NaLiBe2As2 (P-3m1)

This crystal was modelled from NaLiBe2P2 (P-3m1) by replacing P by As.

How was it computed?
PBEsol: plane-wave DFT (Quantum ESPRESSO), gave the structure
HSE06: hybrid DFT (VASP), at the PBEsol geometry

Computing times, on virtual CPUs of a shared Intel Xeon server
Method | k-points | One run
PBEsol (Quantum ESPRESSO) | 8×8×3 | 70 s on 1 CPU
r2SCAN (GPAW) | 8×8×3 | not given
TASK (VASP) | 8×8×3 | not given
HSE06 (VASP) | 5×5×2 | not given
HSE12s (VASP) | 5×5×2 | not given
One run is the wall time to compute the 6-atom cell from scratch, at fixed geometry with those k-points, plus any analysis of its bands, orbitals and charges, which differs between methods.

A mobility here is the drift mobility that phonons alone allow, with no impurities, defects or alloy disorder; a Hall mobility can be 0.6 to 2 times that. It is from the Boltzmann equation at the PBEsol geometry, with bands fitted to a separate HSE06 run and spin–orbit coupling added. The phonons and couplings are PBEsol's, as the program for them takes no meta-GGA. The phonons are adjusted to match the speeds of sound and zone-centre vibrations of PBEsol (Quantum ESPRESSO), and PBEsol's permittivity is lowered by a rule tuned to measured ones. In tests with r2SCAN the mobility was 0.7 to 1.2 times the highest measured one for the purest crystals (Si, Ge, GaAs and InP). Across 33 crystals this ratio was typically 1.3, as it was with PBEsol, and between 0.8 and 5 in four cases out of five. A change of under about 10% can be numerical.

What does the calculation predict?
Property | PBEsol | HSE06
Band gap (eV) | 1.31 | 2.06
Formation energy (eV/atom) | −0.411 | n/a
Volume per atom (Å³) | 16.69 | n/a
Electron mobility at 300 K (mean over directions), in cm²/(V s) | 61.3 | n/a

In PBEsol the gap is indirect; the valence edge is mainly As p and Be p; the conduction edge is mainly Be p.

What is known of its stability?
At 0 K, PBEsol finds no imaginary vibration at the zone centre.

Where are the atoms?
The crystal is trigonal (P-3m1). Its primitive cell in POSCAR format:
NaLiBe2As2
1.0
3.7865 0 0
-1.8933 3.2792 0
0 0 8.0669
Li Be Na As
1 2 1 2
Direct
0 0 0.5
0.3333 0.6667 0.2869
0.6667 0.3333 0.7131
0 0 0
0.3333 0.6667 0.725
0.6667 0.3333 0.275